Relaxed structures: SnCu

Biaxial strain was applied to SnCu in the (0001) plane. Positive strain is tensile. The atoms and the rest of the lattice relaxed, so that the only stress is the imposed one.

SnCu (P63/mmc), relaxed in PBE+D3(BJ)+SOC (VASP):
{"group": "P6_3/mmc", "cell": {"a": 4.131, "c": 4.993}, "sites": [["Cu", "2a", 0, 0, 0], ["Sn", "2c", "1/3", "2/3", 0.25]]}

SnCu (P63/mmc), relaxed in PBE (CP2K):
{"group": "P6_3/mmc", "cell": {"a": 4.239, "c": 5.104}, "sites": [["Cu", "2a", 0, 0, 0], ["Sn", "2c", "1/3", "2/3", 0.25]]}

SnCu (P63/mmc), -2.4% biaxial strain in the (0001) plane, relaxed in PBEsol (our DFT code):
{"group": "P6_3/mmc", "cell": {"a": 4.023, "c": 5.06}, "sites": [["Cu", "2a", 0, 0, 0], ["Sn", "2c", "1/3", "2/3", 0.25]]}

SnCu (P63/mmc), -2.4% biaxial strain in the (0001) plane, relaxed in PBE+D3(BJ)+SOC (VASP):
{"group": "P6_3/mmc", "cell": {"a": 4.032, "c": 5.079}, "sites": [["Cu", "2a", 0, 0, 0], ["Sn", "2c", "1/3", "2/3", 0.25]]}

SnCu (P63/mmc), -2.4% biaxial strain in the (0001) plane, relaxed in r2SCAN (our DFT code):
{"group": "P6_3/mmc", "cell": {"a": 4.043, "c": 5.091}, "sites": [["Cu", "2a", 0, 0, 0], ["Sn", "2c", "1/3", "2/3", 0.25]]}

SnCu (P63/mmc), -2.4% biaxial strain in the (0001) plane, relaxed in PBE (CP2K):
{"group": "P6_3/mmc", "cell": {"a": 4.138, "c": 5.191}, "sites": [["Cu", "2a", 0, 0, 0], ["Sn", "2c", "1/3", "2/3", 0.25]]}

SnCu (P63/mmc), -1.2% biaxial strain in the (0001) plane, relaxed in PBEsol (our DFT code):
{"group": "P6_3/mmc", "cell": {"a": 4.073, "c": 5.009}, "sites": [["Cu", "2a", 0, 0, 0], ["Sn", "2c", "1/3", "2/3", 0.25]]}

SnCu (P63/mmc), -1.2% biaxial strain in the (0001) plane, relaxed in PBE+D3(BJ)+SOC (VASP):
{"group": "P6_3/mmc", "cell": {"a": 4.081, "c": 5.029}, "sites": [["Cu", "2a", 0, 0, 0], ["Sn", "2c", "1/3", "2/3", 0.25]]}

SnCu (P63/mmc), -1.2% biaxial strain in the (0001) plane, relaxed in r2SCAN (our DFT code):
{"group": "P6_3/mmc", "cell": {"a": 4.093, "c": 5.041}, "sites": [["Cu", "2a", 0, 0, 0], ["Sn", "2c", "1/3", "2/3", 0.25]]}

SnCu (P63/mmc), -1.2% biaxial strain in the (0001) plane, relaxed in PBE (CP2K):
{"group": "P6_3/mmc", "cell": {"a": 4.188, "c": 5.142}, "sites": [["Cu", "2a", 0, 0, 0], ["Sn", "2c", "1/3", "2/3", 0.25]]}

SnCu (P63/mmc), +1.2% biaxial strain in the (0001) plane, relaxed in PBEsol (our DFT code):
{"group": "P6_3/mmc", "cell": {"a": 4.172, "c": 4.941}, "sites": [["Cu", "2a", 0, 0, 0], ["Sn", "2c", "1/3", "2/3", 0.25]]}

SnCu (P63/mmc), +1.2% biaxial strain in the (0001) plane, relaxed in PBE+D3(BJ)+SOC (VASP):
{"group": "P6_3/mmc", "cell": {"a": 4.18, "c": 4.962}, "sites": [["Cu", "2a", 0, 0, 0], ["Sn", "2c", "1/3", "2/3", 0.25]]}

SnCu (P63/mmc), +1.2% biaxial strain in the (0001) plane, relaxed in r2SCAN (our DFT code):
{"group": "P6_3/mmc", "cell": {"a": 4.193, "c": 4.975}, "sites": [["Cu", "2a", 0, 0, 0], ["Sn", "2c", "1/3", "2/3", 0.25]]}

SnCu (P63/mmc), +1.2% biaxial strain in the (0001) plane, relaxed in PBE (CP2K):
{"group": "P6_3/mmc", "cell": {"a": 4.29, "c": 5.072}, "sites": [["Cu", "2a", 0, 0, 0], ["Sn", "2c", "1/3", "2/3", 0.25]]}

SnCu (P63/mmc), +2.4% biaxial strain in the (0001) plane, relaxed in PBEsol (our DFT code):
{"group": "P6_3/mmc", "cell": {"a": 4.221, "c": 4.913}, "sites": [["Cu", "2a", 0, 0, 0], ["Sn", "2c", "1/3", "2/3", 0.25]]}

SnCu (P63/mmc), +2.4% biaxial strain in the (0001) plane, relaxed in PBE+D3(BJ)+SOC (VASP):
{"group": "P6_3/mmc", "cell": {"a": 4.23, "c": 4.935}, "sites": [["Cu", "2a", 0, 0, 0], ["Sn", "2c", "1/3", "2/3", 0.25]]}

SnCu (P63/mmc), +2.4% biaxial strain in the (0001) plane, relaxed in r2SCAN (our DFT code):
{"group": "P6_3/mmc", "cell": {"a": 4.242, "c": 4.948}, "sites": [["Cu", "2a", 0, 0, 0], ["Sn", "2c", "1/3", "2/3", 0.25]]}

SnCu (P63/mmc), +2.4% biaxial strain in the (0001) plane, relaxed in PBE (CP2K):
{"group": "P6_3/mmc", "cell": {"a": 4.341, "c": 5.044}, "sites": [["Cu", "2a", 0, 0, 0], ["Sn", "2c", "1/3", "2/3", 0.25]]}

SnCu (P63/mmc), +2.4% biaxial strain in the (0001) plane, other dimensions held, relaxed in PBEsol (our DFT code):
{"group": "P6_3/mmc", "cell": {"a": 4.221, "c": 4.972}, "sites": [["Cu", "2a", 0, 0, 0], ["Sn", "2c", "1/3", "2/3", 0.25]]}

SnCu (P63/mmc), +2.4% biaxial strain in the (0001) plane, other dimensions held, relaxed in PBE+D3(BJ)+SOC (VASP):
{"group": "P6_3/mmc", "cell": {"a": 4.23, "c": 4.992}, "sites": [["Cu", "2a", 0, 0, 0], ["Sn", "2c", "1/3", "2/3", 0.25]]}

SnCu (P63/mmc), +2.4% biaxial strain in the (0001) plane, other dimensions held, relaxed in r2SCAN (our DFT code):
{"group": "P6_3/mmc", "cell": {"a": 4.242, "c": 5.006}, "sites": [["Cu", "2a", 0, 0, 0], ["Sn", "2c", "1/3", "2/3", 0.25]]}

SnCu (P63/mmc), +2.4% biaxial strain in the (0001) plane, other dimensions held, relaxed in PBE (CP2K):
{"group": "P6_3/mmc", "cell": {"a": 4.341, "c": 5.104}, "sites": [["Cu", "2a", 0, 0, 0], ["Sn", "2c", "1/3", "2/3", 0.25]]}
